Relaxed structures from a DFT study of B on O's site in HfO2 (P42/nmc)

They can include metastable forms and reference structures, such as a clean host or a free molecule. Learned potentials proposed many of the starting structures, and made any amorphous part.

A periodic cell (BHf48O95, charge -1), relaxed in r2SCAN:
144
Lattice="0 -7.1528 10.4038 7.1528 -10.7293 0 7.1528 10.7293 0" pbc="T T T"
O 8.127 4.494 0.229
O 8.243 -6.417 0.306
O 4.396 -6.268 0.271
O 4.729 -2.776 0.336
O 8.146 -2.804 0.288
O 11.847 -2.605 0.325
O 8.147 0.833 0.309
O 11.559 0.88 0.254
O 4.491 4.359 0.284
O 8.11 8.034 0.287
O 4.803 0.876 0.37
Hf 7.956 -8.407 1.151
Hf 11.645 -4.458 1.225
Hf 4.505 -0.948 1.244
Hf 8.056 2.676 1.23
Hf 11.639 2.677 1.243
Hf 8.057 -4.639 1.29
Hf 4.47 -4.524 1.315
Hf 8.068 -0.99 1.253
Hf 11.596 -0.833 1.308
Hf 8.044 6.224 1.282
Hf 4.401 2.611 1.365
Hf 0.85 -1.054 1.552
O 6.248 6.019 2.223
O 6.279 -8.163 2.272
O 9.737 -8.197 2.318
O 9.875 -4.593 2.252
O 2.684 -4.548 2.293
O 6.272 -4.524 2.309
O 2.738 -1.082 2.267
O 6.293 -0.971 2.305
O 9.865 -1.006 2.312
O 6.274 2.581 2.273
O 9.864 2.63 2.266
O 13.318 -1.056 2.4
O 8.066 4.369 2.784
O 8.035 -9.996 2.914
O 4.503 -6.31 2.864
O 8.034 -6.17 2.938
O 11.629 -2.902 2.908
O 0.856 -2.83 2.946
O 4.491 -2.786 2.916
O 8.08 -2.748 2.875
O 4.441 0.831 2.911
O 8.076 0.813 2.878
O 11.625 0.83 2.873
O 4.439 4.262 2.895
Hf 2.671 -6.285 3.819
Hf 6.298 -2.67 3.848
Hf 6.276 0.873 3.835
Hf 6.271 4.433 3.823
Hf 6.235 -9.782 3.926
Hf 6.27 -6.181 3.907
Hf 9.826 -6.233 3.862
Hf 2.711 -2.664 3.902
Hf 9.856 -2.687 3.876
Hf 9.836 0.883 3.888
Hf 2.671 0.974 3.944
Hf 13.366 -2.641 3.982
O 13.5 -4.504 4.83
O 6.262 -11.571 4.948
O 6.22 -7.991 4.888
O 9.836 -7.983 4.94
O 2.606 -4.494 4.878
O 9.892 -4.476 4.901
O 6.222 -4.418 4.922
O 2.603 -0.872 4.857
O 6.212 -0.908 4.904
O 9.938 -0.915 4.889
O 6.289 2.621 4.874
O 9.862 2.671 4.862
O 8.05 4.412 5.295
O 4.496 -9.79 5.487
O 8.032 -9.754 5.488
O 4.427 -6.207 5.475
O 8 -6.209 5.505
O 11.708 -6.244 5.469
O 4.345 -2.666 5.492
O 8.06 -2.657 5.456
O 11.715 -2.675 5.489
O 0.86 -2.638 5.517
O 4.406 0.923 5.502
O 8.091 0.856 5.454
Hf 0.927 -4.53 6.305
Hf 8.005 2.671 6.398
Hf 8.065 -11.578 6.502
Hf 4.474 -7.984 6.479
Hf 8.014 -7.993 6.526
Hf 11.586 -8.029 6.512
Hf 11.56 -4.472 6.474
Hf 4.438 -4.447 6.523
Hf 8.004 -4.436 6.516
Hf 4.473 -0.883 6.477
Hf 8.012 -0.904 6.509
Hf 11.621 -0.853 6.499
O 9.869 -11.349 7.423
O 2.65 -8.019 7.443
O 13.44 -4.372 7.428
O 6.261 -11.586 7.52
O 6.233 -7.974 7.503
O 9.796 -7.983 7.526
O 2.653 -4.326 7.499
O 6.223 -4.348 7.499
O 9.795 -4.284 7.462
O 9.806 -0.825 7.482
O 6.234 -0.736 7.494
O 6.258 2.825 7.468
O 0.925 -6.141 7.75
O 11.527 -6.132 8.03
O 8.125 -13.19 8.137
O 4.485 -9.867 8.082
O 8.01 -9.777 8.089
O 4.471 -6.195 8.075
O 8.038 -6.17 8.093
O 4.452 -2.568 8.091
O 8.007 -2.564 8.062
O 11.622 -2.604 8.069
O 8.034 0.995 8.073
O 4.503 1.104 8.152
Hf 13.472 -6.07 8.821
Hf 6.289 -13.38 8.988
Hf 2.672 -9.85 9.047
Hf 2.543 -6.402 8.998
Hf 6.247 -9.924 9.138
Hf 9.8 -9.882 9.051
Hf 6.224 -6.301 9.126
Hf 9.803 -6.318 9.145
Hf 6.242 -2.698 9.091
Hf 9.829 -2.674 9.091
Hf 6.277 0.946 9.127
Hf 2.691 -2.84 9.185
O 6.204 -15.111 10.04
O 10.019 -11.652 10.044
O 3.169 -8.112 9.957
O 6.388 -11.734 10.131
O 6.425 -8.111 10.082
O 9.862 -8.113 10.13
O 2.753 -4.703 10.122
O 6.463 -4.465 10.051
O 9.815 -4.476 10.058
O 6.273 -0.886 10.071
O 9.914 -0.852 10.089
O 6.574 2.877 10.116
B 0.578 -6.735 10.384

A periodic cell (BHf48O95, charge +1), relaxed in r2SCAN:
144
Lattice="0 -7.1528 10.4038 7.1528 -10.7293 0 7.1528 10.7293 0" pbc="T T T"
O 4.456 -6.297 0.317
O 7.887 -6.326 0.321
O 8.002 -2.744 0.295
O 4.412 0.854 0.255
O 8.01 0.857 0.324
O 11.522 0.889 0.308
O 4.575 4.486 0.318
O 7.993 8.018 0.318
O 11.37 -2.783 0.355
O 4.178 -2.556 0.35
O 7.97 4.466 0.363
Hf 8.169 -8.256 1.176
Hf 8.105 -4.554 1.335
Hf 4.48 -4.432 1.265
Hf 8.112 -0.98 1.3
Hf 11.626 -0.972 1.286
Hf 4.523 2.707 1.303
Hf 8.086 6.234 1.347
Hf 11.705 -4.509 1.357
Hf 4.59 -0.866 1.419
Hf 8.104 2.666 1.36
Hf 11.726 2.668 1.384
Hf 0.943 -1.015 1.51
O 9.855 -8.081 2.313
O 2.727 -4.472 2.336
O 9.898 -4.49 2.331
O 6.264 -4.446 2.286
O 9.854 -0.888 2.347
O 13.384 -0.925 2.317
O 6.287 2.671 2.318
O 9.89 2.705 2.34
O 6.385 -8.053 2.356
O 2.772 -0.929 2.364
O 6.358 -0.886 2.376
O 6.306 6.262 2.376
O 8.099 -9.9 2.833
O 4.528 -6.287 2.897
O 8.1 -6.105 2.944
O 0.935 -2.666 2.936
O 4.548 -2.663 2.9
O 8.104 -2.701 2.897
O 11.659 -2.68 2.914
O 4.535 0.874 2.88
O 8.104 0.955 2.917
O 11.673 0.959 2.915
O 4.517 4.445 2.911
O 8.088 4.466 3.001
Hf 6.311 -9.747 3.895
Hf 2.759 -6.238 3.945
Hf 6.316 -6.232 3.876
Hf 9.878 -6.191 3.915
Hf 6.323 -2.679 3.91
Hf 9.884 -2.654 3.909
Hf 2.764 -2.641 3.939
Hf 13.428 -2.622 3.945
Hf 2.75 0.949 3.895
Hf 6.332 0.904 3.931
Hf 9.882 0.921 3.917
Hf 6.293 4.495 3.972
O 6.298 -11.54 4.902
O 9.913 -7.993 4.915
O 6.248 -4.466 4.927
O 2.617 -4.434 4.917
O 9.926 -4.428 4.947
O 6.23 -0.905 4.936
O 9.92 -0.886 4.938
O 2.744 -0.825 4.925
O 6.369 2.686 4.924
O 9.776 2.689 4.949
O 6.28 -7.982 4.955
O 13.512 -4.417 4.956
O 8.091 -9.755 5.443
O 4.478 -9.768 5.521
O 4.412 -6.228 5.488
O 8.113 -6.215 5.51
O 11.72 -6.215 5.503
O 4.43 -2.669 5.493
O 8.081 -2.661 5.492
O 0.922 -2.569 5.486
O 11.729 -2.644 5.519
O 8.059 0.84 5.492
O 4.519 0.951 5.488
O 8.036 4.504 5.744
Hf 8.043 -11.514 6.49
Hf 8.075 -8.001 6.505
Hf 11.613 -7.998 6.512
Hf 4.547 -4.441 6.503
Hf 8.085 -4.436 6.517
Hf 11.646 -4.428 6.548
Hf 0.873 -4.332 6.467
Hf 4.487 -0.849 6.482
Hf 11.627 -0.84 6.5
Hf 8.074 2.623 6.488
Hf 4.498 -8.001 6.551
Hf 8.078 -0.918 6.561
O 9.839 -11.628 7.508
O 6.257 -11.477 7.486
O 9.833 -8.073 7.523
O 2.684 -4.556 7.515
O 9.837 -4.346 7.534
O 6.331 -4.243 7.485
O 6.273 -0.851 7.528
O 9.874 -0.787 7.548
O 6.276 2.847 7.514
O 6.318 -8.076 7.555
O 2.702 -7.823 7.555
O 13.433 -4.561 7.574
O 4.708 -6.159 8.019
O 7.999 -13.426 8.072
O 8.083 -9.854 8.081
O 8.046 -6.208 8.09
O 11.475 -6.227 8.06
O 4.46 -2.672 8.097
O 11.667 -2.67 8.111
O 4.479 0.88 8.086
O 8.054 0.991 8.073
O 4.435 -9.692 8.154
O 8.088 -2.535 8.156
O 0.877 -6.25 8.812
Hf 6.299 -9.856 9.045
Hf 2.933 -6.063 9.038
Hf 2.659 -2.625 9.023
Hf 9.863 -9.879 9.135
Hf 6.261 -2.703 9.135
Hf 9.874 -2.692 9.128
Hf 6.283 0.826 9.075
Hf 6.258 -13.5 9.209
Hf 2.657 -9.789 9.18
Hf 13.176 -6.375 9.152
Hf 6.347 -6.335 9.198
Hf 9.782 -6.258 9.178
O 12.996 -8.197 10.044
O 9.692 -11.7 10.113
O 6.07 -11.598 10.077
O 9.745 -8.07 10.124
O 2.179 -7.854 10.1
O 6.219 -4.516 10.104
O 9.72 -4.463 10.133
O 2.754 -4.318 10.128
O 6.21 -0.87 10.144
O 9.808 -0.896 10.129
O 6.21 -15.307 10.187
O 6.22 -8.109 10.188
B 1.143 -6.652 10.222

A periodic cell (BHf48O95, charge +3), relaxed in r2SCAN:
144
Lattice="0 -7.1528 10.4038 7.1528 -10.7293 0 7.1528 10.7293 0" pbc="T T T"
O 4.345 0.807 0.211
O 11.726 0.805 0.212
O 4.516 -6.283 0.296
O 8.028 -6.2 0.269
O 8.036 -2.727 0.261
O 11.891 -2.554 0.307
O 4.173 -2.546 0.307
O 8.04 0.867 0.289
O 4.397 4.444 0.297
O 8.036 4.381 0.317
O 8.028 7.908 0.348
Hf 8.035 -8.156 1.196
Hf 4.424 -4.431 1.262
Hf 11.648 -4.437 1.266
Hf 8.037 -0.967 1.288
Hf 4.46 2.684 1.314
Hf 11.613 2.685 1.312
Hf 8.034 6.137 1.346
Hf 8.037 -4.479 1.371
Hf 4.546 -0.877 1.415
Hf 11.529 -0.882 1.415
Hf 8.037 2.637 1.389
Hf 0.885 -1.078 1.525
O 6.273 -8.129 2.276
O 9.799 -8.135 2.276
O 2.674 -4.491 2.342
O 6.222 -4.524 2.304
O 9.85 -4.522 2.306
O 2.732 -0.939 2.336
O 13.344 -0.941 2.335
O 6.237 2.652 2.329
O 9.837 2.654 2.328
O 6.246 6.241 2.345
O 6.31 -0.924 2.374
O 9.764 -0.932 2.373
O 8.035 -9.923 2.819
O 4.456 -6.337 2.864
O 8.037 -6.264 2.871
O 8.037 -2.757 2.886
O 4.505 -2.7 2.878
O 11.571 -2.699 2.88
O 4.491 0.854 2.87
O 8.039 0.924 2.912
O 11.582 0.851 2.87
O 4.464 4.39 2.867
O 0.885 -2.652 2.953
O 8.036 4.437 2.968
Hf 6.246 -9.81 3.87
Hf 2.706 -6.246 3.943
Hf 6.247 -6.238 3.857
Hf 9.825 -6.236 3.861
Hf 2.721 -2.657 3.926
Hf 6.266 -2.671 3.934
Hf 9.812 -2.667 3.935
Hf 13.356 -2.658 3.928
Hf 2.671 0.919 3.869
Hf 6.27 0.909 3.945
Hf 9.806 0.913 3.948
Hf 6.214 4.478 3.948
O 6.234 -11.586 4.922
O 6.242 -8.027 4.893
O 9.831 -8.028 4.893
O 6.221 -4.473 4.919
O 9.855 -4.471 4.918
O 2.634 -4.438 4.93
O 13.434 -4.438 4.933
O 2.682 -0.86 4.923
O 6.281 2.682 4.945
O 9.785 2.686 4.947
O 6.233 -0.893 4.956
O 9.834 -0.89 4.957
O 8.039 -9.808 5.422
O 4.423 -6.24 5.447
O 4.452 -9.809 5.482
O 8.041 -6.239 5.469
O 11.652 -6.239 5.45
O 4.439 -2.66 5.48
O 8.036 -2.667 5.484
O 11.631 -2.656 5.479
O 0.878 -2.617 5.481
O 4.465 0.917 5.483
O 8.034 0.885 5.511
O 8.032 4.49 5.685
Hf 8.044 -8.035 6.44
Hf 8.045 -11.567 6.476
Hf 4.485 -8.026 6.478
Hf 11.6 -8.027 6.477
Hf 4.502 -4.45 6.481
Hf 8.042 -4.458 6.47
Hf 0.886 -4.364 6.464
Hf 11.578 -4.448 6.478
Hf 4.467 -0.861 6.497
Hf 11.62 -0.862 6.5
Hf 8.04 2.655 6.543
Hf 8.041 -0.904 6.554
O 6.261 -11.606 7.529
O 9.828 -11.609 7.531
O 6.289 -8.094 7.514
O 9.796 -8.098 7.515
O 2.728 -7.868 7.53
O 2.673 -4.649 7.497
O 13.405 -4.643 7.5
O 6.302 -4.327 7.501
O 9.781 -4.31 7.495
O 6.197 2.871 7.526
O 6.231 -0.836 7.559
O 9.849 -0.828 7.556
O 8.044 -9.871 8.045
O 4.671 -6.196 7.988
O 11.404 -6.189 7.988
O 8.042 -13.471 8.078
O 4.439 -9.783 8.107
O 8.046 -6.231 8.067
O 4.415 -2.731 8.09
O 11.669 -2.715 8.087
O 8.044 -2.542 8.141
O 4.495 0.948 8.107
O 8.037 0.968 8.089
O 0.885 -6.393 8.616
Hf 6.268 -9.815 9.027
Hf 9.821 -9.818 9.029
Hf 2.947 -6.149 8.98
Hf 13.127 -6.148 8.98
Hf 2.655 -9.904 9.144
Hf 6.334 -6.3 9.145
Hf 6.234 -2.744 9.086
Hf 9.859 -2.741 9.088
Hf 6.266 -13.342 9.158
Hf 9.75 -6.306 9.154
Hf 2.668 -2.616 9.155
Hf 6.277 0.819 9.153
B 0.882 -7.061 9.921
O 2.125 -7.904 10.035
O 6.794 2.824 10.03
O 6.342 -15.207 10.1
O 6.095 -11.536 10.117
O 9.97 -11.543 10.119
O 2.574 -4.477 10.098
O 6.164 -4.529 10.126
O 9.913 -4.527 10.123
O 6.205 -0.968 10.134
O 9.869 -0.96 10.129
O 6.25 -8.078 10.167
O 9.828 -8.083 10.17

A periodic cell (BHf48O95, charge -2, atomic moments summing to 0.7 μB), relaxed in r2SCAN:
144
Lattice="0 -7.1528 10.4038 7.1528 -10.7293 0 7.1528 10.7293 0" pbc="T T T"
B 0.931 0.928 0.091
O 8.053 8.235 0.248
O 8.129 -6.413 0.254
O 4.219 -6.167 0.339
O 8.093 -2.772 0.324
O 4.663 -2.736 0.314
O 11.54 -2.696 0.309
O 8.085 0.897 0.3
O 11.406 0.925 0.322
O 4.624 4.507 0.299
O 8.059 4.569 0.264
O 4.869 0.884 0.396
Hf 8.042 2.741 1.222
Hf 8.053 6.392 1.233
Hf 8.057 -4.593 1.251
Hf 11.626 -4.462 1.317
Hf 4.481 -0.905 1.252
Hf 8.045 -0.928 1.259
Hf 11.598 -0.862 1.259
Hf 4.476 2.673 1.258
Hf 11.576 2.734 1.253
Hf 7.991 -8.116 1.42
Hf 4.48 -4.453 1.361
Hf 0.861 -0.805 1.424
O 6.181 -8.015 2.333
O 9.852 -8.033 2.305
O 6.287 -4.497 2.312
O 9.82 -4.52 2.3
O 2.666 -4.375 2.286
O 2.708 -0.887 2.293
O 6.272 -0.918 2.31
O 9.832 -0.922 2.306
O 13.346 -0.913 2.336
O 6.284 2.714 2.29
O 9.806 2.707 2.299
O 6.274 6.286 2.283
O 8.059 4.5 2.805
O 8.034 -6.255 2.907
O 4.452 -6.2 2.905
O 11.609 -2.757 2.91
O 0.879 -2.683 2.901
O 4.481 -2.7 2.904
O 8.054 -2.68 2.901
O 4.471 0.913 2.905
O 8.048 0.867 2.863
O 11.6 0.884 2.896
O 4.482 4.488 2.884
O 8.021 -9.83 2.98
Hf 6.275 0.869 3.85
Hf 6.295 4.436 3.829
Hf 6.188 -9.845 3.948
Hf 2.64 -6.304 3.865
Hf 9.848 -6.253 3.874
Hf 6.237 -6.243 3.911
Hf 2.679 -2.71 3.896
Hf 6.275 -2.671 3.877
Hf 9.826 -2.689 3.886
Hf 13.395 -2.709 3.906
Hf 2.708 0.898 3.925
Hf 9.811 0.864 3.872
O 6.263 -11.638 4.912
O 6.277 -8.035 4.923
O 9.818 -8.03 4.911
O 2.656 -4.503 4.876
O 9.86 -4.477 4.907
O 13.46 -4.515 4.883
O 6.245 -4.449 4.913
O 2.662 -0.899 4.895
O 6.225 -0.898 4.904
O 9.922 -0.914 4.901
O 9.859 2.65 4.878
O 6.31 2.654 4.868
O 8.076 4.427 5.343
O 8.075 0.834 5.446
O 4.533 -9.834 5.506
O 8.054 -9.837 5.54
O 4.496 -6.267 5.489
O 11.639 -6.287 5.467
O 8.036 -6.245 5.487
O 0.901 -2.695 5.475
O 4.423 -2.699 5.499
O 8.065 -2.68 5.477
O 11.683 -2.724 5.509
O 4.423 0.894 5.495
Hf 0.892 -4.519 6.4
Hf 8.003 2.662 6.418
Hf 8.076 -11.628 6.502
Hf 4.51 -8.032 6.516
Hf 8.042 -8.027 6.499
Hf 11.575 -8.044 6.515
Hf 4.505 -4.48 6.513
Hf 8.053 -4.469 6.51
Hf 11.601 -4.518 6.503
Hf 4.466 -0.9 6.497
Hf 8.041 -0.916 6.515
Hf 11.628 -0.917 6.498
O 6.227 2.543 7.444
O 6.275 -11.712 7.494
O 9.855 -11.708 7.498
O 6.285 -8.171 7.511
O 9.817 -8.151 7.513
O 2.668 -8.072 7.452
O 2.669 -4.57 7.462
O 6.282 -4.502 7.498
O 9.833 -4.49 7.498
O 13.419 -4.468 7.486
O 6.255 -0.936 7.494
O 9.827 -0.906 7.489
O 0.816 -6.344 7.814
O 8.09 -13.49 8.059
O 8.061 -9.988 8.129
O 4.488 -9.925 8.091
O 4.544 -6.329 8.076
O 8.059 -6.311 8.072
O 11.586 -6.297 8.053
O 4.493 -2.749 8.087
O 8.05 -2.675 8.071
O 11.601 -2.659 8.098
O 4.455 0.805 8.108
O 8.045 0.895 8.053
Hf 2.571 -6.294 8.935
Hf 6.291 -13.424 8.996
Hf 2.685 -9.766 9.042
Hf 6.274 -9.894 9.123
Hf 9.831 -9.889 9.132
Hf 6.276 -6.258 9.145
Hf 9.828 -6.244 9.127
Hf 13.473 -6.155 9.093
Hf 2.705 -2.767 9.092
Hf 6.274 -2.611 9.12
Hf 9.826 -2.594 9.132
Hf 6.255 0.99 9.067
O 5.885 -15.102 10.046
O 3.118 -8.043 9.98
O 3.078 -4.548 10.011
O 6.336 -11.738 10.115
O 9.846 -11.718 10.106
O 6.428 -8.108 10.072
O 9.779 -8.08 10.089
O 13.172 -7.985 10.055
O 6.405 -4.42 10.063
O 9.742 -4.422 10.067
O 6.322 -0.792 10.09
O 9.74 -0.766 10.086

A periodic cell (BHf48O95, atomic moments summing to 0.7 μB), relaxed in r2SCAN:
144
Lattice="0 -7.1528 10.4038 7.1528 -10.7293 0 7.1528 10.7293 0" pbc="T T T"
B 0.57 0.681 0.099
O 8.172 -6.3 0.235
O 11.714 0.792 0.22
O 4.234 -6.237 0.322
O 8.077 -2.795 0.261
O 4.514 -2.719 0.286
O 12.038 -2.521 0.303
O 8.111 0.797 0.295
O 4.627 0.867 0.293
O 4.545 4.435 0.295
O 8.102 4.411 0.255
O 8.013 7.995 0.284
Hf 8.054 -8.188 1.225
Hf 11.685 -4.4 1.194
Hf 11.637 2.676 1.213
Hf 8.047 -4.574 1.338
Hf 4.448 -4.491 1.321
Hf 8.017 -1.003 1.276
Hf 4.485 -0.9 1.259
Hf 8.045 2.616 1.283
Hf 4.457 2.659 1.316
Hf 8.064 6.193 1.252
Hf 11.554 -0.867 1.396
Hf 0.959 -1.048 1.45
O 9.892 -4.558 2.242
O 6.269 -8.158 2.26
O 9.817 -8.129 2.316
O 2.661 -4.569 2.311
O 6.254 -4.594 2.296
O 2.783 -1.054 2.347
O 6.254 -1.023 2.301
O 9.777 -0.989 2.35
O 13.407 -0.982 2.294
O 6.272 2.586 2.307
O 9.847 2.553 2.262
O 6.271 6.172 2.265
O 8.053 4.363 2.834
O 8.085 -9.953 2.939
O 4.48 -6.361 2.877
O 8.054 -6.254 2.884
O 4.488 -2.855 2.923
O 8.042 -2.805 2.873
O 0.911 -2.746 2.924
O 11.601 -2.741 2.85
O 4.471 0.84 2.891
O 8.026 0.822 2.89
O 11.61 0.773 2.88
O 4.488 4.327 2.882
Hf 9.861 -6.253 3.842
Hf 6.271 -9.825 3.868
Hf 2.677 -6.261 3.851
Hf 6.263 -6.231 3.889
Hf 2.718 -2.663 3.935
Hf 6.261 -2.663 3.899
Hf 9.824 -2.672 3.887
Hf 13.398 -2.667 3.882
Hf 2.7 0.941 3.937
Hf 6.256 0.924 3.901
Hf 9.809 0.913 3.892
Hf 6.273 4.467 3.869
O 6.289 -11.617 4.895
O 6.284 -8.044 4.88
O 9.827 -8.003 4.93
O 2.675 -4.498 4.913
O 9.862 -4.475 4.874
O 13.441 -4.468 4.855
O 6.246 -4.449 4.911
O 2.671 -0.873 4.915
O 6.224 -0.883 4.908
O 9.849 -0.895 4.917
O 6.255 2.681 4.93
O 9.874 2.688 4.879
O 11.649 -2.656 5.442
O 8.048 4.463 5.395
O 4.498 -9.818 5.471
O 8.059 -9.797 5.491
O 4.504 -6.238 5.476
O 8.019 -6.221 5.483
O 11.643 -6.236 5.456
O 0.919 -2.666 5.477
O 4.432 -2.654 5.503
O 8.04 -2.651 5.458
O 4.435 0.935 5.499
O 8.069 0.922 5.478
Hf 0.947 -4.489 6.408
Hf 11.555 -4.452 6.447
Hf 8.058 -11.607 6.461
Hf 4.473 -8.033 6.463
Hf 8.015 -8.014 6.472
Hf 11.592 -8.015 6.507
Hf 4.487 -4.468 6.492
Hf 8.025 -4.446 6.477
Hf 4.485 -0.86 6.511
Hf 8.069 -0.88 6.495
Hf 11.612 -0.883 6.474
Hf 8.024 2.709 6.499
O 13.416 -4.399 7.434
O 9.79 -4.19 7.425
O 6.257 -11.561 7.494
O 9.833 -11.478 7.477
O 9.793 -8.029 7.54
O 2.7 -7.905 7.461
O 6.251 -7.91 7.488
O 6.269 -4.352 7.507
O 2.704 -4.337 7.501
O 9.844 -0.766 7.492
O 6.279 -0.611 7.475
O 6.216 2.807 7.536
O 0.917 -6.142 7.917
O 11.476 -6.11 8
O 8.094 -13.293 8.065
O 7.986 -9.773 8.066
O 4.485 -9.743 8.078
O 8.078 -6.154 8.087
O 4.492 -6.128 8.091
O 11.625 -2.563 8.067
O 4.512 -2.529 8.091
O 8.006 -2.487 8.085
O 4.47 1.02 8.125
O 8.096 1.069 8.08
Hf 13.375 -6.013 8.888
Hf 6.288 -13.33 8.982
Hf 9.776 -9.851 9.002
Hf 2.654 -6.272 9.037
Hf 6.234 -9.895 9.116
Hf 2.699 -9.836 9.095
Hf 6.256 -6.302 9.098
Hf 2.722 -2.705 9.119
Hf 6.273 -2.749 9.121
Hf 9.835 -2.708 9.102
Hf 6.308 0.883 9.067
Hf 9.807 -6.371 9.157
O 6.006 -15.013 10.023
O 9.865 -4.546 10.043
O 6.283 -0.924 10.048
O 7 3.08 10.04
O 6.241 -11.676 10.128
O 10.082 -11.564 10.054
O 6.332 -8.1 10.093
O 2.799 -8.048 10.094
O 2.801 -4.515 10.106
O 6.367 -4.513 10.108
O 9.786 -0.86 10.091
O 9.882 -8.149 10.176

A periodic cell (BHf48O95, charge +2, atomic moments summing to 0.7 μB), relaxed in r2SCAN:
144
Lattice="0 -7.1528 10.4038 7.1528 -10.7293 0 7.1528 10.7293 0" pbc="T T T"
O 11.674 0.981 0.205
O 8.047 -6.227 0.313
O 11.492 -2.671 0.304
O 4.534 -2.642 0.293
O 8.112 -2.628 0.295
O 4.549 0.913 0.263
O 8.08 0.996 0.301
O 4.575 4.559 0.305
O 8.057 4.567 0.321
O 8.177 8.078 0.288
O 4.842 -6.373 0.36
Hf 4.478 -4.49 1.279
Hf 8.057 -4.397 1.288
Hf 11.61 -4.416 1.339
Hf 4.435 -0.873 1.34
Hf 11.618 -0.884 1.279
Hf 0.876 -0.807 1.277
Hf 8.036 -0.836 1.304
Hf 4.482 2.75 1.276
Hf 7.999 2.802 1.345
Hf 11.519 2.685 1.422
Hf 8.004 6.341 1.37
Hf 8.043 -7.908 1.51
O 9.901 -7.983 2.34
O 6.266 -4.476 2.323
O 2.677 -4.412 2.282
O 2.642 -0.855 2.34
O 6.252 -0.91 2.314
O 9.834 -0.84 2.288
O 13.412 -0.776 2.287
O 6.243 2.707 2.344
O 6.203 -7.981 2.363
O 9.828 -4.468 2.356
O 9.761 2.715 2.397
O 6.234 6.347 2.353
O 8.048 -9.748 2.857
O 8.049 -6.287 2.941
O 4.392 -6.232 2.899
O 0.863 -2.656 2.9
O 4.456 -2.67 2.878
O 8.051 -2.68 2.888
O 11.62 -2.619 2.897
O 4.465 0.857 2.866
O 8.016 0.856 2.887
O 11.586 0.951 2.859
O 4.497 4.514 2.898
O 8.008 4.509 2.971
Hf 6.237 -9.852 3.879
Hf 6.202 -6.279 3.901
Hf 9.881 -6.284 3.921
Hf 2.664 -2.707 3.885
Hf 6.248 -2.733 3.875
Hf 9.834 -2.74 3.907
Hf 13.402 -2.726 3.944
Hf 2.691 0.843 3.894
Hf 6.241 0.809 3.895
Hf 9.798 0.825 3.898
Hf 2.641 -6.295 3.983
Hf 6.224 4.4 3.99
O 6.18 -11.618 4.901
O 6.219 -8.054 4.927
O 9.86 -8.079 4.917
O 2.553 -4.471 4.911
O 6.222 -4.502 4.938
O 6.235 -0.973 4.927
O 9.878 -0.957 4.896
O 2.674 -0.917 4.926
O 6.326 2.586 4.925
O 9.878 -4.513 4.965
O 13.449 -4.502 4.959
O 9.754 2.62 4.956
O 8.003 -9.872 5.449
O 4.433 -9.846 5.469
O 4.399 -6.286 5.471
O 8.04 -6.292 5.495
O 11.66 -6.323 5.474
O 0.827 -2.655 5.492
O 4.41 -2.746 5.486
O 8.062 -2.749 5.474
O 11.65 -2.745 5.524
O 4.467 0.829 5.46
O 8.064 0.762 5.468
O 8.034 4.409 5.699
Hf 11.631 -0.909 6.449
Hf 8.029 -11.603 6.53
Hf 4.465 -8.08 6.511
Hf 8 -8.09 6.464
Hf 11.521 -8.135 6.484
Hf 4.48 -4.51 6.522
Hf 8.023 -4.524 6.494
Hf 11.592 -4.513 6.534
Hf 0.872 -4.425 6.48
Hf 4.441 -0.959 6.479
Hf 8.04 -1.007 6.514
Hf 8.074 2.519 6.459
O 9.742 -8.351 7.448
O 6.222 -11.833 7.525
O 9.829 -11.698 7.521
O 6.266 -8.197 7.507
O 13.398 -4.796 7.544
O 2.662 -4.735 7.492
O 6.277 -4.473 7.539
O 9.858 -1.038 7.48
O 6.234 -0.92 7.527
O 6.255 2.756 7.506
O 2.673 -7.974 7.561
O 9.771 -4.447 7.573
O 11.346 -6.408 7.986
O 4.636 -6.318 8.036
O 8.063 -13.582 8.088
O 7.986 -10.034 8.117
O 4.443 -9.873 8.073
O 8.06 -6.323 8.077
O 4.444 -2.751 8.085
O 8.006 -2.646 8.104
O 4.487 0.892 8.084
O 8.081 0.884 8.066
O 11.672 -2.917 8.173
O 0.904 -6.371 8.868
Hf 13.099 -6.436 8.956
Hf 9.811 -2.658 9.028
Hf 6.268 0.865 9.048
Hf 6.23 -9.768 9.115
Hf 9.806 -9.791 9.109
Hf 2.944 -6.216 9.122
Hf 2.668 -2.632 9.124
Hf 6.219 -2.619 9.132
Hf 6.299 -13.363 9.155
Hf 2.702 -9.794 9.172
Hf 6.332 -6.196 9.153
Hf 9.738 -6.123 9.21
O 6.311 -11.577 10.105
O 9.808 -11.626 10.137
O 13.319 -8.147 10.122
O 6.362 -8.001 10.114
O 9.838 -7.966 10.075
O 2.919 -4.397 10.089
O 6.302 -4.41 10.142
O 10.073 -0.932 10.075
O 6.287 -0.813 10.147
B 7.819 -16.669 10.229
O 6.833 -15.54 10.162
O 2.754 -8 10.177
O 9.877 -4.356 10.218
